Computed properties of MoAlC (P4/nmm)

MoAlC was built from NbAlC (P4/nmm; itself made from NbCrN by substitution) by replacing Nb by Mo.

Structure relaxed by r2SCAN in our DFT code. Relaxed separately: PBEsol (our DFT code).

Computing times, on virtual CPUs of a shared AMD EPYC server
Method | k-points | One run
r2SCAN (our DFT code) | 12×12×5 | 24 s on 1 CPU
r2SCAN (VASP) | 12×12×5 | not given
PBEsol (our DFT code) | 12×12×5 | 18 s on 1 CPU
LAK (VASP) | 12×12×5 | not given
TM (VASP) | 12×12×5 | not given
HSE06 (our DFT code) | 10×10×4 | 53 s on 2 CPUs
RPA@r2SCAN (VASP) | n/a | not given
PBEsol+DMFT (w2dynamics) | 16×16×6 | not given
One run is the wall time to compute the 6-atom cell from scratch, at fixed geometry with those k-points, plus any analysis of its bands, orbitals and charges, which differs between methods. The RPA's time for a cell covers about twenty starts of its program, on the primitive cell and several k-meshes, which count as one run. DMFT's k-points and times are for primitive cells, which can have fewer atoms, and one run covers its bands and all the iterations of its loop.

A machine-learned potential finds that this structure, once disturbed, distorts and gains at least 8 meV per atom. The formation energy's elemental references include diamond-cubic C. The plasma energy is the unscreened one, from the bands' slopes on the Fermi surface, which was sampled on a fine grid of its own, and not on the k-mesh. It is not the plasmon's energy, which is shifted by transitions between bands. Among metals that have been measured, Drude fits to optical data mostly come within 10% of such values for simple and noble metals. They are up to about 40% lower for transition metals and their compounds, and lower still for strongly correlated ones. The mean over directions is a root mean square, and can be far from the value in any one direction: here the values in the basal plane and along c differ by a factor of up to 2.3. The product ρλ of resistivity and mean free path follows from the Fermi surface alone, which was sampled on a fine grid of its own, and not on the k-mesh. It assumes one mean free path λ for all electrons, and gives neither ρ nor λ by itself. The smaller it is, the less resistivity a thin film's or wire's surfaces add. As a guide to real films it is rough: among metals that have been measured, fits to resistivity against thickness match it for some, and are larger for most, at times tenfold. The mean over directions is a harmonic one, and can be far from the value in any one direction: here the values in the basal plane and along c differ by a factor of up to 4.2.

The crystal is tetragonal (P4/nmm). Its primitive cell in fractional coordinates:
a, b, c = 3.027, 3.027, 8.231 Å; α, β, γ = 90°, 90°, 90°
C 0 0.5 0.1507
C 0.5 0 0.8493
Al 0 0.5 0.3991
Al 0.5 0 0.6009
Mo 0.5 0 0.1159
Mo 0 0.5 0.8841

At 0 K, the machine-learned potential PET-MAD-S 1.6 finds it unstable, with imaginary vibration in a supercell of 24 atoms (down to 187i cm⁻¹). In r2SCAN it is unstable against its elements. The RPA's numerical error is about 5 meV per atom in a crystal with a clear gap and 15 in one without, or at times three times that, so it doesn't resolve smaller differences. In RPA@r2SCAN (VASP), at the r2SCAN geometry, this crystal's formation energy from the elements is 0.119 eV/atom.

Formation energy (eV/atom): r2SCAN gives 0.108, PBEsol gives 0.087
Volume per atom (Å³): r2SCAN gives 12.57, PBEsol gives 12.48
Drude plasma energy (mean over directions), in eV: r2SCAN gives 6.57, PBEsol gives 6.59
Resistivity times mean free path, ρλ (mean over directions), in 10⁻¹⁶ Ω m²: r2SCAN gives 8.36, PBEsol gives 8.01

It has no band gap in r2SCAN. It has none in HSE06 either. Dynamical mean-field theory (PBEsol+DMFT in w2dynamics; U = 3.2 eV and J = 0.53 eV on Mo d) describes the paramagnet at 600 K. Such results depend on U and J. The paramagnet is a Fermi liquid. It has a mass enhancement of 1.1 and no large unscreened d moment.